Relaxed structures: RhPt

One point defect at a time was put into RhPt: Rh vacancy; Pt vacancy; Rh-on-Pt antisite. The perfect cell has 32 atoms. Its lattice was held, and the atoms relaxed.

RhPt (P4/nmm), relaxed in r2SCAN:
{"group": "P4/nmm", "origin": 2, "cell": {"a": 2.729, "c": 7.793}, "sites": [["Pt", "2c", 0.25, 0.25, 0.367], ["Rh", "2c", 0.25, 0.25, 0.8846]]}

RhPt (P4/nmm), relaxed in PBEsol:
{"group": "P4/nmm", "origin": 2, "cell": {"a": 2.715, "c": 7.739}, "sites": [["Pt", "2c", 0.25, 0.25, 0.3676], ["Rh", "2c", 0.25, 0.25, 0.8838]]}

A neutral Rh vacancy in RhPt (P4/nmm), 32-atom cell, relaxed in r2SCAN:
{"group": "I4mm", "cell": {"a": 7.719, "c": 15.587}, "sites": [["Pt", "2a", 0, 0, 0.1901], ["Pt", "2a", 0, 0, 0.6925], ["Pt", "4b", 0, 0.5, 0.1919], ["Pt", "8c", 0.2499, 0.2499, 0.1913], ["Pt", "8d", 0, 0.2453, 0.055], ["Pt", "8d", 0, 0.2526, 0.5595], ["Rh", "2a", 0, 0, 0.434], ["Rh", "4b", 0, 0.5, 0.4324], ["Rh", "8c", 0.2486, 0.2486, 0.9333], ["Rh", "8d", 0, 0.2445, 0.8197], ["Rh", "8d", 0, 0.2509, 0.3166]]}

A neutral Rh vacancy in RhPt (P4/nmm), 32-atom cell, relaxed in PBEsol:
{"group": "I4mm", "cell": {"a": 7.681, "c": 15.478}, "sites": [["Pt", "2a", 0, 0, 0.1898], ["Pt", "2a", 0, 0, 0.6922], ["Pt", "4b", 0, 0.5, 0.1918], ["Pt", "8c", 0.2498, 0.2498, 0.191], ["Pt", "8d", 0, 0.2455, 0.0553], ["Pt", "8d", 0, 0.2525, 0.5597], ["Rh", "2a", 0, 0, 0.4342], ["Rh", "4b", 0, 0.5, 0.4328], ["Rh", "8c", 0.2491, 0.2491, 0.9336], ["Rh", "8d", 0, 0.245, 0.8193], ["Rh", "8d", 0, 0.2507, 0.3164]]}

A neutral Pt vacancy in RhPt (P4/nmm), 32-atom cell, relaxed in r2SCAN:
{"group": "I4mm", "cell": {"a": 7.719, "c": 15.587}, "sites": [["Pt", "2a", 0, 0, 0.6902], ["Pt", "4b", 0, 0.5, 0.1915], ["Pt", "8c", 0.2432, 0.2432, 0.1916], ["Pt", "8d", 0, 0.2454, 0.0612], ["Pt", "8d", 0, 0.2522, 0.5592], ["Rh", "2a", 0, 0, 0.4334], ["Rh", "2a", 0, 0, 0.9328], ["Rh", "4b", 0, 0.5, 0.4327], ["Rh", "8c", 0.2493, 0.2493, 0.933], ["Rh", "8d", 0, 0.2449, 0.3156], ["Rh", "8d", 0, 0.2508, 0.8154]]}

A neutral Pt vacancy in RhPt (P4/nmm), 32-atom cell, relaxed in PBEsol:
{"group": "I4mm", "cell": {"a": 7.681, "c": 15.478}, "sites": [["Pt", "2a", 0, 0, 0.6903], ["Pt", "4b", 0, 0.5, 0.1912], ["Pt", "8c", 0.2436, 0.2436, 0.1913], ["Pt", "8d", 0, 0.2458, 0.0612], ["Pt", "8d", 0, 0.252, 0.5594], ["Rh", "2a", 0, 0, 0.4336], ["Rh", "2a", 0, 0, 0.9333], ["Rh", "4b", 0, 0.5, 0.4328], ["Rh", "8c", 0.2494, 0.2494, 0.9333], ["Rh", "8d", 0, 0.2455, 0.3154], ["Rh", "8d", 0, 0.2507, 0.8153]]}

A neutral Rh-on-Pt antisite in RhPt (P4/nmm), 32-atom cell, relaxed in r2SCAN:
{"group": "I4mm", "cell": {"a": 7.719, "c": 15.587}, "sites": [["Pt", "2a", 0, 0, 0.6914], ["Pt", "4b", 0, 0.5, 0.1915], ["Pt", "8c", 0.2482, 0.2482, 0.1915], ["Pt", "8d", 0, 0.2488, 0.0592], ["Pt", "8d", 0, 0.2502, 0.5589], ["Rh", "2a", 0, 0, 0.1924], ["Rh", "2a", 0, 0, 0.4331], ["Rh", "2a", 0, 0, 0.9325], ["Rh", "4b", 0, 0.5, 0.4327], ["Rh", "8c", 0.2499, 0.2499, 0.9327], ["Rh", "8d", 0, 0.2482, 0.3165], ["Rh", "8d", 0, 0.2502, 0.8168]]}

A neutral Rh-on-Pt antisite in RhPt (P4/nmm), 32-atom cell, relaxed in PBEsol:
{"group": "I4mm", "cell": {"a": 7.681, "c": 15.478}, "sites": [["Pt", "2a", 0, 0, 0.6911], ["Pt", "4b", 0, 0.5, 0.1913], ["Pt", "8c", 0.2483, 0.2483, 0.1912], ["Pt", "8d", 0, 0.2488, 0.0594], ["Pt", "8d", 0, 0.2502, 0.5591], ["Rh", "2a", 0, 0, 0.1919], ["Rh", "2a", 0, 0, 0.4334], ["Rh", "2a", 0, 0, 0.9329], ["Rh", "4b", 0, 0.5, 0.433], ["Rh", "8c", 0.2499, 0.2499, 0.9331], ["Rh", "8d", 0, 0.2482, 0.3162], ["Rh", "8d", 0, 0.2502, 0.8165]]}
